Mn4CAs2 (P-62m)

The starting structure is that of V4CP2 (P-62m), with V replaced by Mn, and P replaced by As.

VASP relaxed the atoms and the lattice in PBE, with PBE PAW potentials (C, Mn_pv, As), a 520 eV cutoff, Gaussian smearing of 0.1 eV and 3×3×9 k-points along the computed cell's own vectors. The spins are collinear and spin–orbit coupling is left out, so no moment has an orbital part. An atom's moment is the part within a sphere round it, so the atoms' moments needn't add up to the cell's. In a test, such moments on V to Ni lay typically 0.2 to 0.4 μB from measured ordered moments. In a test, a search of spin orders like the one below ended with antiparallel spins for three in four known antiferromagnets, and with parallel ones for seven in eight ferromagnets.

Computing times, on virtual CPUs of a shared Intel Xeon server
Method | k-points | Work | Runs | Total CPU time
PBE (VASP) | 3×3×9 | 1 cell of 21 atoms, relaxed | 5 | 2.7 h
A total includes any relaxation, mostly from another method's geometry, and further runs for band edges, spin states, other properties or references, whose cells and meshes can differ.

The PBE formation energy is against the pure elements, each relaxed by the same method, and has no fitted corrections. In a test on known compounds, such values lay typically 0.05 eV per atom from measured enthalpies, and over 0.18 in one case of ten. It doesn't show whether the crystal is stable against other compounds.

The crystal is hexagonal, P-62m (No. 189), with a = 9.694 Å, c = 3.142 Å. These and the sites are of the conventional cell, and the computed one has 21 atoms.

Element | Site | Position | Spin moment in PBE (μB)
C | 3f | 0, 0.6618, 0 | −0.15
Mn | 3g | 0, 0.7944, 1/2 | 1.94
Mn | 3g | 0, 0.5319, 1/2 | 2.44
Mn | 6j | 0.2170, 0.4471, 0 | 2.00
As | 1a | 0, 0, 0 | −0.07
As | 2d | 1/3, 2/3, 1/2 | −0.09
As | 3g | 0, 0.2813, 1/2 | −0.11

Property | Method and value
Net spin moment of the 21-atom cell | PBE gives 23.91 μB
Formation energy | PBE gives −0.102 eV/atom
Volume | PBE gives 12.18 Å³ per atom

In PBE the state given has parallel spins, and no gap or one of under 0.1 eV. Its spins started with sizes of 4 μB on Mn. The crystal was first relaxed from a start with parallel spins, and two other patterns of signs were then tried at that geometry. The first state is the one given. The nearest other had antiparallel spins that don't cancel, with a net moment of 20.63 μB for this cell, and lay 21 meV per atom of Mn above it. An order that wasn't tried may lie lower. The relaxation kept the symmetry of the atoms and their starting spins. Any distortions of under 0.02 Å were then averaged out.